Relaxed structures from a DFT study of H on C's site in C (Fd-3m)

They can include metastable forms and reference structures, such as a clean host or a free molecule. Learned potentials proposed many of the starting structures, and made any amorphous part.

A periodic cell (C279H, charge -2, net moment 1 μB), relaxed in r2SCAN with forces of up to 0.14 eV/Å left:
280
Lattice="0 -7.1195 10.6792 -7.1195 -10.6792 0 10.6792 0 -7.1195" pbc="T T T"
C 9.342 -1.322 -6.684
C 4.89 -7.583 -5.797
C 6.673 -5.787 -5.787
C 8.454 -4.002 -5.785
C 8.452 -0.442 -5.784
C 3.024 -9.304 -5.737
C 2.218 -10.219 -4.9
C 3.988 -8.48 -4.919
C 5.778 -6.684 -4.902
C 7.564 -4.895 -4.897
C 5.782 -3.115 -4.895
C 9.348 -3.108 -4.899
C 7.564 -1.332 -4.898
C 3.117 -11.119 -4.015
C 1.32 -9.35 -3.993
C 4.892 -9.353 -4.017
C 3.119 -7.564 -4.004
C 6.671 -7.568 -4.011
C 4.894 -5.787 -4.008
C 6.675 -4.004 -4.006
C 4.893 -2.225 -4.004
C 8.456 -2.221 -4.008
C 6.673 -0.445 -4.004
C 2.228 -12.01 -3.121
C 0.437 -10.232 -3.108
C 4.005 -10.234 -3.123
C 2.223 -8.456 -3.116
C 5.779 -8.458 -3.122
C 0.445 -6.674 -3.115
C 4.002 -6.673 -3.115
C 7.562 -6.677 -3.118
C 2.224 -4.892 -3.114
C 5.784 -4.895 -3.117
C 4.003 -3.112 -3.114
C 7.567 -3.114 -3.117
C 5.784 -1.333 -3.115
C 3.115 -12.903 -2.227
C -2.225 -11.123 -2.226
C 1.334 -11.123 -2.226
C 4.894 -11.122 -2.228
C -0.449 -9.345 -2.221
C 3.115 -9.344 -2.228
C 1.335 -7.564 -2.226
C 4.893 -7.564 -2.229
C -0.443 -5.782 -2.224
C 3.114 -5.782 -2.224
C 6.674 -5.785 -2.228
C 1.335 -4 -2.224
C 4.894 -4.003 -2.226
C 8.455 -4.004 -2.226
C 3.113 -2.22 -2.222
C 6.676 -2.224 -2.227
C 2.227 -13.794 -1.335
C 0.447 -12.014 -1.335
C 4.007 -12.012 -1.339
C -1.336 -10.233 -1.333
C 2.225 -10.234 -1.337
C 5.785 -10.233 -1.337
C -3.111 -8.453 -1.337
C 0.445 -8.453 -1.334
C 4.004 -8.455 -1.338
C 7.564 -8.453 -1.336
C -1.332 -6.672 -1.336
C 2.224 -6.673 -1.335
C 5.783 -6.676 -1.339
C 0.446 -4.891 -1.334
C 4.004 -4.892 -1.335
C 7.566 -4.896 -1.337
C 2.221 -3.106 -1.331
C 5.788 -3.115 -1.336
C 4.003 -1.33 -1.332
C 3.117 -14.683 -0.444
C 1.336 -12.904 -0.445
C 4.895 -12.899 -0.449
C -4.007 -11.119 -0.442
C -0.444 -11.124 -0.445
C 3.115 -11.123 -0.447
C -2.224 -9.344 -0.445
C 1.335 -9.344 -0.446
C 4.894 -9.344 -0.447
C -3.992 -7.556 -0.44
C -0.444 -7.563 -0.445
C 3.114 -7.564 -0.446
C 6.671 -7.562 -0.449
C -2.22 -5.779 -0.444
C 1.335 -5.782 -0.444
C 4.894 -5.784 -0.447
C 8.456 -5.783 -0.445
C -0.443 -3.999 -0.443
C 3.115 -4.002 -0.445
C 6.677 -4.005 -0.446
C 1.334 -2.211 -0.435
C 4.898 -2.225 -0.446
C 0.449 -13.796 0.446
C 4.01 -13.787 0.438
C -1.332 -12.015 0.445
C 2.227 -12.015 0.445
C 5.786 -12.012 0.444
C -3.116 -10.234 0.445
C 0.447 -10.234 0.445
C 4.005 -10.234 0.444
C -4.901 -8.468 0.417
C -1.334 -8.454 0.445
C 2.225 -8.454 0.444
C 5.783 -8.455 0.443
C -3.107 -6.668 0.44
C 0.445 -6.673 0.445
C 4.004 -6.674 0.444
C 7.559 -6.675 0.439
C -1.333 -4.89 0.444
C 2.226 -4.892 0.445
C 5.786 -4.897 0.444
C 0.445 -3.106 0.446
C 4.013 -3.12 0.447
C 9.351 -4.898 0.451
C 2.244 -1.344 0.462
H -6.25 -10.487 0.71
C 1.338 -14.687 1.337
C -3.989 -12.915 1.333
C -0.442 -12.905 1.334
C 3.116 -12.906 1.334
C -2.222 -11.123 1.334
C 1.336 -11.125 1.334
C 4.894 -11.125 1.334
C -4.008 -9.349 1.329
C -0.444 -9.344 1.335
C 3.114 -9.344 1.334
C 6.673 -9.343 1.335
C -2.224 -7.562 1.333
C 1.335 -7.563 1.335
C 4.893 -7.564 1.334
C 8.443 -7.558 1.326
C -0.443 -5.781 1.334
C 3.115 -5.784 1.334
C 6.674 -5.784 1.333
C 10.241 -5.786 1.346
C 1.335 -4.001 1.335
C 4.899 -4.008 1.333
C -0.441 -2.212 1.332
C -5.717 -11.173 1.386
C 4.031 -15.587 2.234
C -1.332 -13.795 2.225
C 2.232 -13.803 2.229
C -6.659 -12.014 2.226
C -3.106 -12.016 2.228
C 0.448 -12.016 2.225
C 4.005 -12.017 2.225
C -4.876 -10.25 2.236
C -1.333 -10.234 2.225
C 2.225 -10.235 2.225
C 5.783 -10.235 2.224
C -3.117 -8.457 2.219
C 0.446 -8.454 2.225
C 4.004 -8.455 2.224
C 7.561 -8.454 2.224
C -1.334 -6.673 2.223
C 2.225 -6.674 2.225
C 5.784 -6.675 2.224
C 9.343 -6.681 2.232
C 0.446 -4.892 2.225
C 4.006 -4.895 2.225
C 7.567 -4.898 2.227
C 2.228 -3.117 2.227
C 1.334 -16.464 3.116
C -0.445 -14.683 3.114
C 3.122 -14.7 3.119
C -5.787 -12.91 3.122
C -2.221 -12.904 3.116
C 1.337 -12.907 3.114
C 4.894 -12.909 3.114
C -3.99 -11.122 3.127
C -0.443 -11.124 3.115
C 3.114 -11.126 3.114
C 6.671 -11.127 3.116
C 8.443 -9.35 3.12
C -2.223 -9.342 3.115
C 1.335 -9.344 3.115
C 4.893 -9.345 3.115
C -0.444 -7.563 3.114
C 3.115 -7.564 3.115
C 6.673 -7.564 3.114
C -2.227 -5.785 3.113
C 1.335 -5.784 3.114
C 4.895 -5.784 3.114
C -0.445 -4.003 3.114
C 3.115 -4.005 3.115
C -1.335 -15.574 4.004
C 2.224 -15.586 4.017
C -3.112 -13.794 4.005
C 0.439 -13.789 4.006
C 4.005 -13.806 4.003
C -4.891 -12.015 4.008
C -1.334 -12.012 4.007
C 2.226 -12.017 4.005
C 5.782 -12.018 4.003
C -3.107 -10.235 4.01
C 0.446 -10.234 4.005
C 4.004 -10.236 4.004
C 7.558 -10.238 4.003
C -1.333 -8.454 4.005
C 2.225 -8.454 4.005
C 5.783 -8.454 4.004
C 0.445 -6.674 4.005
C 4.005 -6.674 4.005
C 7.564 -6.674 4.004
C -1.335 -4.895 4.003
C 2.225 -4.896 4.005
C 0.448 -3.118 4.008
C -0.446 -16.464 4.893
C -2.224 -14.684 4.895
C 1.324 -14.676 4.888
C -4.004 -12.904 4.895
C -0.447 -12.901 4.893
C 3.115 -12.909 4.893
C -2.221 -11.121 4.898
C 1.336 -11.125 4.895
C 4.893 -11.126 4.895
C -4.005 -9.343 4.893
C -0.443 -9.343 4.896
C 3.115 -9.344 4.895
C 6.671 -9.345 4.895
C -2.225 -7.563 4.893
C 1.335 -7.564 4.895
C 4.894 -7.564 4.894
C -0.445 -5.784 4.895
C 3.114 -5.785 4.895
C 1.335 -4.006 4.897
C -3.114 -15.573 5.783
C 0.442 -15.573 5.785
C -4.893 -13.793 5.784
C -1.336 -13.792 5.785
C 2.224 -13.797 5.783
C -3.114 -12.013 5.785
C 0.445 -12.014 5.785
C 4.003 -12.017 5.783
C -1.333 -10.234 5.786
C 2.225 -10.234 5.785
C 0.445 -8.453 5.787
C 4.004 -8.454 5.786
C -1.335 -6.675 5.785
C 2.224 -6.674 5.786
C 5.786 -6.673 5.782
C 0.447 -4.896 5.787
C -2.22 -16.464 6.669
C -4.006 -14.684 6.674
C -0.446 -14.684 6.674
C -2.226 -12.903 6.675
C 1.336 -12.904 6.674
C -4.004 -11.122 6.674
C -0.444 -11.124 6.675
C 3.115 -11.124 6.675
C -2.223 -9.342 6.675
C 1.336 -9.342 6.677
C -0.444 -7.562 6.678
C 3.115 -7.563 6.676
C 1.335 -5.784 6.678
C -3.106 -17.349 7.556
C -4.892 -15.573 7.564
C -1.334 -15.572 7.564
C -3.115 -13.794 7.565
C -1.335 -12.014 7.565
C -3.114 -10.232 7.565
C 0.444 -10.233 7.564
C -1.335 -8.451 7.566
C 2.22 -8.448 7.571
C 0.446 -6.673 7.573
C -3.989 -16.469 8.441
C -5.79 -14.675 8.444
C -2.223 -14.683 8.455
C -4.005 -12.903 8.455
C -2.224 -11.122 8.456
C -0.441 -9.343 8.454
C 1.335 -7.553 8.467
C -4.895 -17.327 9.349
C -4.893 -13.795 9.342
C -3.114 -12.012 9.343
C -1.335 -10.23 9.346
C 0.435 -8.429 9.366
C -5.721 -16.413 10.169
C -0.533 -7.608 10.183

A periodic cell (C279H, net moment 1 μB), relaxed in r2SCAN:
280
Lattice="0 -7.1195 10.6792 -7.1195 -10.6792 0 10.6792 0 -7.1195" pbc="T T T"
C 9.353 -1.318 -6.674
C 4.889 -7.572 -5.789
C 6.674 -5.785 -5.785
C 8.456 -4.003 -5.785
C 8.453 -0.44 -5.786
C 3.008 -9.261 -5.703
C 2.221 -10.232 -4.894
C 4.002 -8.466 -4.902
C 5.782 -6.679 -4.898
C 7.564 -4.894 -4.895
C 5.784 -3.115 -4.895
C 9.347 -3.11 -4.897
C 7.566 -1.333 -4.897
C 3.121 -11.123 -4.005
C 4.896 -9.353 -4.006
C 1.323 -9.344 -3.992
C 3.113 -7.559 -3.996
C 6.672 -7.567 -4.007
C 4.894 -5.786 -4.006
C 6.675 -4.004 -4.005
C 4.895 -2.225 -4.004
C 8.455 -2.222 -4.007
C 6.674 -0.445 -4.005
C 2.227 -12.012 -3.116
C 0.44 -10.235 -3.11
C 4.006 -10.235 -3.114
C 2.223 -8.455 -3.111
C 5.783 -8.457 -3.116
C 0.445 -6.674 -3.113
C 4.006 -6.674 -3.112
C 7.563 -6.676 -3.117
C 2.225 -4.894 -3.114
C 5.785 -4.895 -3.116
C 4.004 -3.114 -3.114
C 7.566 -3.114 -3.116
C 5.784 -1.335 -3.115
C 3.116 -12.904 -2.224
C -2.224 -11.124 -2.225
C 1.335 -11.124 -2.224
C 4.895 -11.125 -2.223
C -0.447 -9.344 -2.222
C 3.115 -9.345 -2.223
C 1.334 -7.563 -2.222
C 4.895 -7.565 -2.224
C -0.443 -5.783 -2.223
C 3.115 -5.784 -2.224
C 6.674 -5.785 -2.227
C 1.336 -4.003 -2.223
C 4.895 -4.004 -2.225
C 8.455 -4.004 -2.226
C 3.114 -2.223 -2.223
C 6.675 -2.225 -2.226
C 2.225 -13.793 -1.336
C 0.446 -12.015 -1.335
C 4.006 -12.014 -1.334
C -1.335 -10.235 -1.333
C 2.225 -10.234 -1.334
C 5.785 -10.235 -1.334
C -3.112 -8.455 -1.336
C 0.445 -8.454 -1.333
C 4.005 -8.455 -1.335
C 7.564 -8.453 -1.336
C -1.333 -6.674 -1.334
C 2.225 -6.674 -1.333
C 5.784 -6.675 -1.336
C 0.446 -4.893 -1.333
C 4.005 -4.894 -1.335
C 7.564 -4.895 -1.337
C 2.224 -3.11 -1.332
C 5.786 -3.115 -1.336
C 4.004 -1.334 -1.333
C 3.115 -14.683 -0.447
C 1.335 -12.904 -0.445
C 4.896 -12.902 -0.446
C -4.004 -11.124 -0.439
C -0.444 -11.125 -0.444
C 3.115 -11.124 -0.445
C -2.224 -9.345 -0.444
C 1.335 -9.345 -0.444
C 4.895 -9.345 -0.445
C -3.997 -7.56 -0.446
C -0.445 -7.564 -0.444
C 3.115 -7.565 -0.444
C 6.673 -7.563 -0.446
C -2.223 -5.783 -0.445
C 1.336 -5.784 -0.444
C 4.894 -5.785 -0.445
C 8.453 -5.784 -0.448
C -0.444 -4.002 -0.444
C 3.116 -4.004 -0.444
C 6.675 -4.005 -0.446
C 1.336 -2.218 -0.436
C 4.897 -2.225 -0.444
C 0.446 -13.795 0.445
C 4.005 -13.79 0.44
C -1.333 -12.015 0.446
C 2.226 -12.015 0.445
C 5.785 -12.013 0.445
C -3.114 -10.235 0.446
C 0.446 -10.235 0.446
C 4.005 -10.235 0.445
C -4.903 -8.467 0.443
C -1.334 -8.455 0.446
C 2.225 -8.454 0.445
C 5.784 -8.455 0.444
C -3.112 -6.673 0.445
C 0.446 -6.674 0.446
C 4.005 -6.675 0.445
C 7.561 -6.673 0.441
C -1.333 -4.893 0.446
C 2.225 -4.894 0.446
C 5.786 -4.896 0.445
C 9.344 -4.894 0.443
C 0.447 -3.11 0.446
C 4.011 -3.12 0.447
C 2.241 -1.346 0.46
H -6.325 -10.539 0.788
C 1.335 -14.685 1.335
C -3.991 -12.915 1.337
C -0.443 -12.905 1.335
C 3.115 -12.904 1.335
C -2.222 -11.126 1.336
C 1.336 -11.125 1.335
C 4.894 -11.125 1.336
C -4.005 -9.354 1.336
C -0.444 -9.345 1.335
C 3.114 -9.345 1.335
C 6.673 -9.344 1.335
C -2.224 -7.565 1.335
C 1.335 -7.564 1.336
C 4.894 -7.565 1.335
C 8.442 -7.564 1.322
C -0.444 -5.784 1.335
C 3.115 -5.785 1.335
C 6.673 -5.785 1.334
C 10.234 -5.784 1.329
C 1.336 -4.004 1.336
C 4.898 -4.008 1.334
C -0.435 -2.217 1.335
C -5.717 -11.179 1.401
C 4.004 -15.575 2.219
C -1.333 -13.796 2.225
C 2.226 -13.797 2.226
C -6.66 -12.024 2.24
C -3.107 -12.018 2.23
C 0.446 -12.015 2.225
C 4.005 -12.015 2.225
C -4.874 -10.249 2.245
C -1.333 -10.235 2.226
C 2.225 -10.235 2.225
C 5.784 -10.235 2.225
C -3.116 -8.457 2.223
C 0.445 -8.455 2.225
C 4.004 -8.455 2.225
C 7.563 -8.454 2.224
C -1.335 -6.675 2.224
C 2.225 -6.674 2.225
C 5.784 -6.675 2.225
C 9.339 -6.67 2.22
C 0.445 -4.894 2.225
C 4.006 -4.896 2.225
C 7.564 -4.895 2.226
C 2.229 -3.12 2.229
C 1.331 -16.464 3.115
C -0.446 -14.683 3.115
C 3.117 -14.687 3.117
C -5.782 -12.914 3.127
C -2.221 -12.906 3.118
C 1.335 -12.904 3.115
C 4.894 -12.906 3.114
C -3.989 -11.126 3.131
C -0.443 -11.124 3.116
C 3.114 -11.125 3.115
C 6.673 -11.125 3.115
C -2.223 -9.345 3.115
C 1.335 -9.344 3.115
C 4.894 -9.345 3.115
C 8.449 -9.348 3.114
C -0.445 -7.564 3.114
C 3.115 -7.565 3.114
C 6.673 -7.564 3.114
C -2.226 -5.785 3.114
C 1.335 -5.785 3.115
C 4.894 -5.785 3.114
C -0.444 -4.004 3.114
C 3.117 -4.008 3.117
C -1.335 -15.574 4.004
C 2.22 -15.575 4.005
C -3.113 -13.796 4.007
C 0.441 -13.791 4.005
C 4.004 -13.798 4.004
C -4.89 -12.017 4.012
C -1.333 -12.014 4.007
C 2.225 -12.016 4.005
C 5.783 -12.016 4.005
C -3.107 -10.236 4.012
C 0.446 -10.234 4.005
C 4.004 -10.235 4.004
C 7.563 -10.235 4.006
C -1.334 -8.454 4.004
C 2.225 -8.455 4.005
C 5.784 -8.455 4.004
C 0.445 -6.674 4.005
C 4.005 -6.675 4.004
C 7.563 -6.673 4.004
C -1.336 -4.894 4.003
C 2.225 -4.897 4.006
C 0.447 -3.12 4.01
C -0.447 -16.463 4.895
C -2.224 -14.685 4.896
C 1.322 -14.674 4.896
C -4.002 -12.905 4.898
C -0.446 -12.903 4.895
C 3.115 -12.906 4.895
C -2.22 -11.124 4.899
C 1.336 -11.124 4.895
C 4.894 -11.125 4.895
C -4.004 -9.345 4.896
C -0.444 -9.344 4.894
C 3.115 -9.345 4.895
C 6.674 -9.344 4.895
C -2.225 -7.564 4.893
C 1.335 -7.565 4.894
C 4.894 -7.565 4.894
C -0.446 -5.784 4.893
C 3.115 -5.785 4.894
C 1.335 -4.008 4.897
C -3.114 -15.574 5.784
C 0.441 -15.573 5.787
C -4.893 -13.795 5.785
C -1.335 -13.793 5.786
C 2.223 -13.793 5.786
C -3.113 -12.014 5.787
C 0.446 -12.013 5.786
C 4.005 -12.016 5.784
C -1.333 -10.234 5.787
C 2.226 -10.235 5.785
C 0.445 -8.454 5.784
C 4.005 -8.455 5.785
C -1.335 -6.674 5.783
C 2.224 -6.675 5.784
C 5.785 -6.675 5.784
C 0.445 -4.896 5.784
C -2.223 -16.464 6.672
C -4.004 -14.683 6.674
C -0.447 -14.683 6.676
C -2.224 -12.903 6.676
C 1.335 -12.903 6.677
C -4.003 -11.123 6.676
C -0.444 -11.124 6.675
C 3.115 -11.124 6.675
C -2.225 -9.344 6.674
C 1.336 -9.344 6.674
C -0.445 -7.564 6.673
C 3.115 -7.564 6.673
C 1.335 -5.784 6.673
C -3.11 -17.354 7.56
C -4.893 -15.573 7.561
C -1.335 -15.574 7.566
C -3.114 -13.794 7.566
C -1.334 -12.014 7.566
C -3.114 -10.234 7.566
C 0.447 -10.235 7.564
C -1.336 -8.454 7.562
C 2.225 -8.453 7.564
C 0.445 -6.674 7.563
C -3.992 -16.463 8.442
C -5.784 -14.673 8.441
C -0.446 -9.349 8.448
C -2.223 -14.683 8.455
C -4.004 -12.903 8.454
C -2.224 -11.124 8.455
C 1.335 -7.56 8.452
C -4.894 -17.353 9.341
C -4.894 -13.794 9.343
C -3.114 -12.014 9.344
C -1.334 -10.233 9.345
C 0.447 -8.439 9.352
C -5.703 -16.379 10.125
C -0.537 -7.622 10.14

A periodic cell (C127H, net moment 1 μB), relaxed in HSE06:
128
Lattice="7.1195 -7.1195 0 7.1195 0 7.1195 0 -7.1195 7.1195" pbc="T T T"
C 4.881 -3.994 1.33
C 3.125 -2.232 1.334
C 6.561 -5.703 1.404
C 1.407 -0.504 1.404
C 7.576 -8.463 2.238
C 5.775 -6.67 2.221
C 3.998 -4.892 2.222
C 2.224 -3.115 2.225
C 6.678 -7.561 3.11
C 4.882 -5.783 3.12
C 8.453 -5.792 3.109
C 3.113 -4.003 3.112
C 6.669 -4.001 3.115
C 1.333 -2.232 3.123
C 4.895 -2.223 3.112
C 3.127 -0.444 3.126
C 7.563 -10.232 4.002
C 5.782 -8.45 4
C 9.344 -8.455 4.007
C 4 -6.672 4.001
C 7.561 -6.674 4.001
C 2.221 -4.892 3.999
C 5.78 -4.894 4.003
C 4.002 -3.113 4.003
C 6.673 -9.342 4.89
C 4.893 -7.562 4.891
C 8.453 -7.563 4.893
C 3.122 -5.782 4.882
C 6.673 -5.783 4.892
C 10.229 -5.781 4.89
C 1.331 -3.995 4.881
C 4.894 -4.002 4.892
C 8.451 -4.001 4.892
C 3.113 -2.223 4.894
C 6.669 -2.223 4.888
C 4.882 -0.44 4.882
C 7.562 -12.011 5.775
C 5.781 -10.233 5.78
C 9.34 -10.232 5.781
C 7.56 -8.453 5.781
C 11.119 -8.45 5.782
C 4 -8.45 5.782
C 2.223 -6.669 5.778
C 5.781 -6.673 5.781
C 9.339 -6.671 5.781
C 4.004 -4.893 5.781
C 7.56 -4.891 5.781
C 5.782 -3.11 5.783
C 1.412 -5.698 6.563
C 6.576 -0.494 6.581
C 6.673 -11.126 6.671
C 4.893 -9.343 6.67
C 8.451 -9.344 6.671
C 3.113 -7.561 6.677
C 6.673 -7.563 6.671
C 10.229 -7.561 6.672
C 4.894 -5.783 6.672
C 8.451 -5.781 6.671
C 12.004 -5.779 6.669
C 3.118 -3.999 6.669
C 6.674 -4 6.673
C 10.229 -3.999 6.67
C 4.887 -2.225 6.67
C 8.453 -2.214 6.682
C 5.772 -12.012 7.56
C 9.333 -12.024 7.559
C 4.001 -10.232 7.561
C 7.559 -10.237 7.559
C 11.12 -10.231 7.562
C 2.241 -8.464 7.577
C 5.781 -8.453 7.56
C 9.339 -8.453 7.561
C 12.907 -8.435 7.564
C 4.003 -6.673 7.562
C 7.56 -6.672 7.561
C 11.118 -6.671 7.56
C 5.781 -4.89 7.561
C 9.339 -4.89 7.561
C 7.561 -3.107 7.563
H 7.923 -14.106 7.907
C 8.447 -11.131 8.444
C 6.673 -9.343 8.45
C 10.229 -9.344 8.45
C 4.895 -7.563 8.452
C 8.451 -7.562 8.45
C 12.008 -7.558 8.451
C 3.112 -5.791 8.451
C 6.673 -5.781 8.45
C 10.229 -5.782 8.45
C 4.893 -4 8.45
C 8.453 -4 8.452
C 6.681 -2.213 8.451
C 7.561 -12.029 9.327
C 11.119 -12.012 9.338
C 5.781 -10.233 9.34
C 9.337 -10.237 9.338
C 12.902 -10.226 9.338
C 4.007 -8.455 9.345
C 7.56 -8.453 9.34
C 11.118 -8.452 9.34
C 5.781 -6.671 9.34
C 9.339 -6.672 9.34
C 7.56 -4.89 9.34
C 9.364 -13.807 9.362
C 10.231 -11.123 10.229
C 8.451 -9.343 10.229
C 12.012 -9.34 10.23
C 6.673 -7.561 10.229
C 10.23 -7.562 10.231
C 4.892 -5.78 10.229
C 8.452 -5.781 10.229
C 6.673 -3.999 10.229
C 11.122 -13.79 11.123
C 9.337 -12.012 11.118
C 12.9 -12.009 11.118
C 7.563 -10.231 11.121
C 11.119 -10.231 11.119
C 9.338 -8.451 11.121
C 5.781 -8.45 11.12
C 7.559 -6.67 11.12
C 12.011 -11.121 12.009
C 10.231 -9.34 12.011
C 8.451 -7.556 12.01
C 6.672 -5.78 12.006
C 12.893 -13.784 12.895
C 11.116 -12.009 12.899
C 9.336 -10.226 12.902
C 7.565 -8.43 12.914

A periodic cell (C127H, charge -1, net moment 2 μB), relaxed in HSE06:
128
Lattice="7.1195 -7.1195 0 7.1195 0 7.1195 0 -7.1195 7.1195" pbc="T T T"
C 4.885 -3.994 1.326
C 3.124 -2.234 1.332
C 6.598 -5.703 1.38
C 1.403 -0.514 1.405
C 7.578 -8.468 2.238
C 5.789 -6.663 2.209
C 4.001 -4.892 2.221
C 2.224 -3.117 2.225
C 6.68 -7.56 3.105
C 4.889 -5.785 3.115
C 8.452 -5.788 3.105
C 3.113 -4.005 3.113
C 6.675 -3.997 3.116
C 1.332 -2.234 3.124
C 4.895 -2.223 3.112
C 3.124 -0.442 3.123
C 7.563 -10.232 4.002
C 9.344 -8.455 4.006
C 5.782 -8.447 3.997
C 4 -6.67 4.001
C 7.562 -6.672 3.998
C 2.22 -4.893 4.003
C 5.781 -4.892 4.001
C 4.002 -3.114 4.003
C 6.672 -9.34 4.889
C 4.892 -7.56 4.89
C 8.453 -7.562 4.892
C 3.115 -5.786 4.888
C 6.673 -5.782 4.89
C 10.232 -5.781 4.89
C 1.327 -3.995 4.884
C 4.893 -4.004 4.893
C 8.452 -4.001 4.89
C 3.113 -2.223 4.895
C 6.674 -2.226 4.887
C 4.885 -0.436 4.883
C 7.564 -12.009 5.78
C 5.781 -10.23 5.781
C 9.339 -10.232 5.782
C 7.56 -8.451 5.781
C 11.121 -8.451 5.781
C 3.997 -8.447 5.782
C 2.208 -6.664 5.789
C 5.78 -6.67 5.781
C 9.341 -6.671 5.781
C 3.999 -4.893 5.782
C 7.561 -4.891 5.78
C 5.781 -3.112 5.781
C 1.376 -5.708 6.598
C 6.599 -0.489 6.594
C 6.671 -11.121 6.67
C 4.891 -9.34 6.67
C 8.451 -9.342 6.671
C 3.105 -7.56 6.679
C 6.671 -7.561 6.671
C 10.233 -7.561 6.671
C 4.891 -5.782 6.672
C 8.452 -5.781 6.67
C 12.014 -5.781 6.67
C 3.115 -3.998 6.675
C 6.673 -4.001 6.671
C 10.232 -4 6.67
C 4.888 -2.226 6.674
C 8.452 -2.216 6.678
C 5.779 -12.008 7.565
C 9.327 -12.019 7.554
C 4.002 -10.232 7.563
C 7.559 -10.234 7.56
C 11.12 -10.231 7.56
C 2.237 -8.469 7.579
C 5.78 -8.451 7.561
C 9.34 -8.451 7.56
C 12.909 -8.44 7.553
C 3.997 -6.672 7.562
C 7.56 -6.671 7.561
C 11.123 -6.67 7.559
C 5.78 -4.891 7.561
C 9.341 -4.891 7.56
C 7.562 -3.109 7.561
H 7.904 -14.132 7.901
C 8.449 -11.125 8.448
C 12.018 -7.557 8.446
C 3.105 -5.789 8.45
C 10.233 -5.782 8.45
C 6.68 -2.216 8.449
C 6.672 -9.342 8.45
C 10.233 -9.34 8.45
C 4.892 -7.562 8.451
C 8.452 -7.561 8.451
C 6.671 -5.782 8.451
C 4.891 -4.001 8.45
C 8.453 -4.002 8.451
C 7.555 -12.017 9.329
C 11.117 -12.013 9.338
C 5.781 -10.231 9.34
C 9.338 -10.232 9.338
C 12.902 -10.228 9.337
C 4.005 -8.455 9.344
C 7.56 -8.451 9.341
C 11.123 -8.447 9.338
C 5.78 -6.672 9.341
C 9.34 -6.67 9.34
C 7.56 -4.891 9.34
C 9.357 -13.809 9.358
C 10.23 -11.121 10.229
C 8.452 -9.341 10.231
C 12.013 -9.339 10.228
C 6.673 -7.561 10.231
C 10.232 -7.56 10.23
C 4.891 -5.781 10.23
C 8.451 -5.782 10.231
C 6.672 -4 10.23
C 11.121 -13.794 11.122
C 9.338 -12.013 11.117
C 12.9 -12.011 11.12
C 7.56 -10.231 11.12
C 11.12 -10.23 11.119
C 5.78 -8.451 11.121
C 9.338 -8.448 11.122
C 7.559 -6.67 11.123
C 12.011 -11.12 12.01
C 10.23 -9.339 12.011
C 8.449 -7.558 12.015
C 6.672 -5.781 12.012
C 12.898 -13.795 12.897
C 11.121 -12.011 12.901
C 9.338 -10.228 12.902
C 7.555 -8.44 12.907

A periodic cell (C127H, charge -2, net moment 1 μB), relaxed in HSE06:
128
Lattice="7.1195 -7.1195 0 7.1195 0 7.1195 0 -7.1195 7.1195" pbc="T T T"
C 4.882 -3.996 1.325
C 3.123 -2.231 1.33
C 6.581 -5.737 1.379
C 1.399 -0.491 1.381
C 7.576 -8.449 2.22
C 5.775 -6.658 2.216
C 3.998 -4.892 2.222
C 2.222 -3.114 2.223
C 6.674 -7.558 3.101
C 4.882 -5.789 3.119
C 8.45 -5.79 3.1
C 3.111 -4.004 3.112
C 6.675 -4.003 3.113
C 1.33 -2.224 3.113
C 4.896 -2.223 3.112
C 3.124 -0.44 3.121
C 7.566 -10.227 3.997
C 9.342 -8.452 4.003
C 5.783 -8.449 3.998
C 4.001 -6.668 3.999
C 7.56 -6.673 3.994
C 2.221 -4.891 4.004
C 5.779 -4.893 4.001
C 4.001 -3.112 4.002
C 6.673 -9.344 4.89
C 4.892 -7.562 4.89
C 8.451 -7.562 4.89
C 3.123 -5.789 4.882
C 6.673 -5.783 4.888
C 10.229 -5.781 4.89
C 1.325 -3.993 4.882
C 4.892 -4.003 4.893
C 8.451 -4.001 4.891
C 3.111 -2.223 4.894
C 6.674 -2.223 4.893
C 4.883 -0.435 4.886
C 7.587 -12.025 5.793
C 5.785 -10.238 5.785
C 9.34 -10.234 5.781
C 7.56 -8.454 5.781
C 11.117 -8.451 5.781
C 4 -8.448 5.785
C 5.781 -6.672 5.781
C 9.338 -6.672 5.781
C 2.22 -6.643 5.787
C 4.001 -4.892 5.781
C 7.559 -4.891 5.78
C 5.779 -3.112 5.783
C 1.396 -5.726 6.613
C 6.581 -0.49 6.624
C 6.679 -11.137 6.675
C 4.893 -9.344 6.671
C 8.45 -9.346 6.672
C 3.109 -7.556 6.674
C 6.672 -7.563 6.671
C 10.229 -7.562 6.672
C 4.892 -5.782 6.671
C 8.45 -5.78 6.671
C 12.012 -5.784 6.673
C 3.123 -3.993 6.678
C 6.673 -3.999 6.673
C 10.229 -4 6.67
C 4.882 -2.229 6.677
C 8.45 -2.21 6.679
C 9.34 -12.018 7.534
C 12.893 -8.446 7.549
C 5.777 -12.019 7.572
C 3.999 -10.233 7.563
C 7.559 -10.242 7.561
C 11.121 -10.229 7.559
C 2.239 -8.462 7.577
C 5.782 -8.454 7.562
C 9.337 -8.454 7.561
C 4 -6.673 7.562
C 7.559 -6.672 7.561
C 11.118 -6.672 7.561
C 5.78 -4.891 7.561
C 9.339 -4.891 7.562
C 7.56 -3.104 7.563
H 7.99 -14.034 7.808
C 8.449 -11.139 8.441
C 3.109 -5.785 8.446
C 6.675 -2.21 8.448
C 6.673 -9.346 8.451
C 10.229 -9.345 8.451
C 4.895 -7.563 8.452
C 8.45 -7.563 8.452
C 12.01 -7.56 8.451
C 6.672 -5.781 8.453
C 10.229 -5.783 8.452
C 4.892 -4 8.452
C 8.45 -4.001 8.451
C 7.546 -12.036 9.318
C 11.119 -12.015 9.338
C 5.78 -10.235 9.34
C 9.333 -10.239 9.337
C 12.903 -10.227 9.338
C 4.005 -8.454 9.344
C 7.559 -8.454 9.343
C 11.117 -8.45 9.339
C 5.782 -6.672 9.343
C 9.337 -6.672 9.343
C 7.561 -4.891 9.344
C 9.358 -13.807 9.352
C 10.23 -11.123 10.228
C 8.45 -9.344 10.233
C 12.011 -9.339 10.229
C 6.673 -7.562 10.235
C 10.229 -7.562 10.234
C 4.893 -5.781 10.233
C 8.451 -5.782 10.235
C 6.672 -4 10.233
C 11.12 -13.793 11.123
C 9.336 -12.014 11.116
C 12.904 -12.015 11.127
C 7.557 -10.232 11.122
C 11.119 -10.231 11.121
C 5.78 -8.451 11.124
C 9.334 -8.448 11.127
C 7.559 -6.672 11.131
C 12.013 -11.123 12.013
C 10.23 -9.338 12.012
C 8.45 -7.552 12.026
C 6.678 -5.785 12.025
C 12.897 -13.801 12.908
C 11.12 -12.014 12.903
C 9.335 -10.226 12.903
C 7.548 -8.428 12.924
